Relaxed structures: Ga2AlAsSb2

One point defect at a time was put into Ga2AlAsSb2: Ga vacancy (next to 1 As and 3 Sb); As vacancy (site 2 of 2). The perfect cell has 36 atoms. Its lattice was held, and the atoms relaxed.

Ga2AlAsSb2 (Cm), relaxed in PBE (VASP):
{"group": "Cm", "cell": {"a": 15.911, "b": 4.287, "c": 10.209, "beta": 106.0}, "sites": [["Al", "2a", 0.1176, 0, 0.2305], ["Al", "2a", 0.219, 0.5, 0.9239], ["As", "2a", 0.154, 0.5, 0.6728], ["As", "2a", 0.2611, 0, 0.4087], ["Ga", "2a", 0.0638, 0, 0.6151], ["Ga", "2a", 0.2738, 0.5, 0.5515], ["Ga", "2a", 0.3799, 0, 0.2874], ["Ga", "2a", 0.4447, 0, 0.8934], ["Sb", "2a", 0.1022, 0.5, 0.0698], ["Sb", "2a", 0.3169, 0, 0.0135], ["Sb", "2a", 0.4325, 0.5, 0.7344], ["Sb", "2a", 0.4846, 0.5, 0.3487]]}

A neutral Ga vacancy (next to 1 As and 3 Sb) in Ga2AlAsSb2 (Cm), 36-atom cell, relaxed in PBE (VASP):
35
Lattice="-2.8101 0 9.8149 7.9556 -6.4302 -0.0038 7.9556 6.4302 -0.0038" pbc="T T T"
Sb 5.008 0.024 0.136
Sb 12.963 2.12 0.132
Sb 13.049 -2.143 0.349
Sb 9.367 -4.263 0.709
Sb 9.367 -0.024 0.709
Sb 9.39 4.287 0.665
Al 1.205 -0.001 2.277
Al 9.161 2.144 2.274
Al 9.227 -2.143 2.359
Ga 5.256 -4.391 2.827
Ga 5.256 0.105 2.827
Sb 6.675 2.412 3.334
Sb 6.675 6.161 3.334
Sb 6.727 -2.143 3.418
As 11.156 -2.143 3.903
As 3.008 0.03 4.017
As 10.963 2.113 4.013
Ga 10.723 -0.109 5.339
Ga 2.767 2.252 5.343
Ga 2.819 -2.143 5.382
Ga 7.228 -2.143 6.037
Ga -0.733 -0.034 5.99
Ga 7.222 2.178 5.987
As 8.5 -4.274 6.609
As 8.5 -0.013 6.609
As 8.53 4.287 6.601
Sb 4.801 -2.143 7.216
Sb 12.743 -0.005 7.178
Sb 4.788 2.149 7.181
Ga 4.573 -4.302 8.759
Ga 4.573 0.015 8.759
Ga 4.535 4.287 8.76
Al 0.902 -2.143 9.081
Al 8.856 -0.058 9.112
Al 0.9 2.201 9.116

A neutral As vacancy (site 2 of 2) in Ga2AlAsSb2 (Cm), 36-atom cell, relaxed in PBE (VASP):
35
Lattice="-2.8101 0 9.8149 7.9556 -6.4302 -0.0038 7.9556 6.4302 -0.0038" pbc="T T T"
Sb 12.892 -2.143 0.113
Sb 5.036 -0.022 0.132
Sb 12.992 2.165 0.128
Sb 9.363 4.287 0.637
Sb 9.433 -4.282 0.751
Sb 9.433 -0.005 0.751
Al 1.126 -0.043 2.258
Al 9.082 2.187 2.254
Al 9.677 -2.143 2.398
Ga 5.366 -4.252 2.82
Ga 5.366 -0.035 2.82
Ga 4.61 4.287 2.882
Sb 6.997 -2.143 3.354
Sb 14.511 -0.151 3.371
Sb 6.555 2.294 3.375
As 3.03 -0.103 3.927
As 10.986 2.247 3.923
Ga 2.811 -2.143 5.433
Ga 10.746 0.324 5.505
Ga 2.79 1.819 5.508
Ga 7.292 -2.143 5.982
Ga -0.743 -0.042 5.963
Ga 7.213 2.185 5.96
As 8.488 -4.349 6.578
As 8.488 0.062 6.578
As 8.511 4.287 6.593
Sb 4.87 -2.143 7.176
Sb 12.784 0.013 7.224
Sb 4.829 2.131 7.228
Ga 4.611 -4.229 8.797
Ga 4.611 -0.058 8.797
Ga 4.508 4.287 8.766
Al 0.903 -2.143 9.061
Al 8.853 0.044 9.052
Al 0.897 2.1 9.056
